Ca2HfGeO6 (I4/m)

Ca2HfGeO6 was built from CaTiO3 (I4/mcm) by replacing 50% of the Ti by Ge in an ordered pattern, then replacing Ti by Hf.

Method
VASP relaxed the cell in HSE06, with PBE PAW potentials (O, Ca_sv, Ge_d, Hf_pv), a 520 eV cutoff, Gaussian smearing of 0.02 eV, 25% exact exchange screened at 0.2 1/Å, and energies, forces and stresses corrected to twice the k-points along each axis by r2SCAN's change. A copy was also relaxed with r2SCAN (VASP) and the machine-learned potential MACE-MPA-0.

Computing times, on virtual CPUs of a shared Intel Xeon server
Method | k-points | One run
HSE06 (VASP) | 3×3×3 | 6.6 min on 8 CPUs
r2SCAN (VASP) | 7×7×7 | 5.9 min on 1 CPU
MS2 (VASP) | 7×7×7 | 5.4 min on 2 CPUs
TASK (VASP) | 7×7×7 | 27 min on 1 CPU
r2SCANh (VASP) | 4×4×4 | 11 min on 16 CPUs
G0W0@PBEsol (VASP) | 4×4×4 | 17 min on 16 CPUs
evGW@r2SCAN (VASP) | 3×3×3 | 14 min on 16 CPUs
G0W0+BSE (VASP) | 6×6×6 | 20 min on 16 CPUs
MACE-MPA-0 | n/a | under 1 s on 1 CPU
One run is the wall time to compute the 10-atom cell from scratch, at fixed geometry with those k-points, plus any analysis of its bands, orbitals and charges, which differs between methods. Semilocal runs correct the energies, forces and stresses of HSE06 (VASP) for a coarse k-mesh, and a single run's time leaves them out. The time of a method with +BSE in its name includes its semilocal bands and screening, but not the run whose gap it borrows.

A machine-learned potential finds that this structure, once disturbed, distorts and gains at least 26 meV per atom. Optical values are for the mean permittivity over polarisations, from direct transitions, broadened by 0.1 eV or more, and lack excitons, local fields and phonons. They have a k-mesh of their own (12×12×12), which can leave them a few per cent off. For HSE06 they come from its own bands, often on a coarser mesh. The onset of absorption is not the band gap. In tests on known crystals, it was typically 23% too low in PBEsol and 8% too low in r2SCAN, but 9% too high with the hybrid HSE06. The HSE06 k-mesh is coarse, which can put its gap about 0.05 eV off.

Structure
The crystal is tetragonal (I4/m). Its primitive cell in POSCAR format:
Ca2HfGeO6
1.0
-2.7156 2.7156 3.9131
2.7156 -2.7156 3.9131
2.7156 2.7156 -3.9131
O Ca Ge Hf
6 2 1 1
Direct
0.2402 0.2402 0
0.7598 0.7598 0
0.7039 0.1828 0.8867
0.2961 0.8172 0.1133
0.1828 0.2961 0.4789
0.8172 0.7039 0.5211
0.75 0.25 0.5
0.25 0.75 0.5
0 0 0
0.5 0.5 0

Properties
Band gap (eV): HSE06 gives 6.19, r2SCAN gives 4.99
Formation energy (eV/atom): HSE06 gives −2.947, r2SCAN gives −3.123, MACE-MPA-0 gives −2.963
Volume per atom (Å³): HSE06 gives 11.54, r2SCAN gives 11.58, MACE-MPA-0 gives 11.93
Onset of strong absorption (10 per μm), in eV: HSE06 gives 7.22, r2SCAN gives 6.05

In HSE06 the valence edge is mainly O p. evGW@r2SCAN tends to overestimate gaps. The self-consistent evGW@r2SCAN in the program VASP gives a band gap of 7.66 eV. Excitons were added by the Bethe-Salpeter equation (G0W0+BSE, in VASP), on r2SCAN bands moved rigidly to the gap of G0W0@PBEsol. In tests, such excitons' binding energies lay 10 to 90% above those of published calculations. The ions are held still. In a polar crystal their screening weakens the real binding, at times severalfold if it is well under 1 eV. The equation's k-mesh and limited bands can put its refractive index 5% off, or 10% near the absorption edge. Too narrow a borrowed gap puts the excitons too low by as much, and an index too high. In G0W0+BSE, the lowest direct exciton's binding energy is 0.53 eV and the mean refractive index at 589 nm is 1.97. The binding energy counts from the smallest direct gap, and that exciton is dark or weak.

Stability
At 0 K, MACE-MPA-0 finds it unstable, with imaginary vibration at the zone centre (down to 136i cm⁻¹).